Trigonal Nb4VN5 from first principles

The starting structure is that of NbN (Fm-3m), with 1/5 of the Nb replaced by V in one ordered arrangement.

How was it computed?
The geometry is from LDA (VASP, 520 eV cutoff) under symmetry constraints. Values from the machine-learned potential PET-OMat-S follow a separate relaxation.

Computing times, on virtual CPUs of a shared server
Method | k-points | One run
LDA (VASP) | 11×11×11 | 2.5 min on 6 CPUs
SCAN (VASP) | 11×11×11 | 7.6 min on 8 CPUs
PET-OMat-S | n/a | under 1 s on 1 CPU
One run is the wall time to compute the 10-atom cell from scratch, at fixed geometry with those k-points, plus any analysis of its bands, orbitals and charges, which differs between methods.

A machine-learned potential finds that this structure, once disturbed, distorts and gains at least 66 meV per atom. The density of states is a broadened average over interpolated bands, and can be 20% or more from the value at the Fermi level itself.

Where are the atoms?
The crystal is trigonal (R-3m). Its primitive cell in extended XYZ format, in Å:
10
Lattice="1.5193 2.6315 0 -1.5193 2.6315 0 0 -1.7544 12.4366" pbc="T T T"
N 0 3.509 5.116
N 0 1.754 2.567
N 0 0 0
N 0 1.754 9.869
N 0 0 7.32
V 0 1.754 6.218
Nb 0 0 3.842
Nb 0 3.509 1.287
Nb 0 0 11.149
Nb 0 3.509 8.594

What does the calculation predict?
Property | LDA | PET-OMat-S
Formation energy (eV/atom) | −1.402 | −0.920
Volume per atom (Å³) | 9.94 | 10.60
Bulk modulus (GPa) | n/a | 276
Density of states at E_F (states/eV per atom) | 0.55 | n/a

It has no band gap in LDA, and the states at the Fermi level are mainly Nb d and V d.

What is known of its stability?
At 0 K, PET-OMat-S finds it unstable, with imaginary vibration at the zone centre (down to 86i cm⁻¹).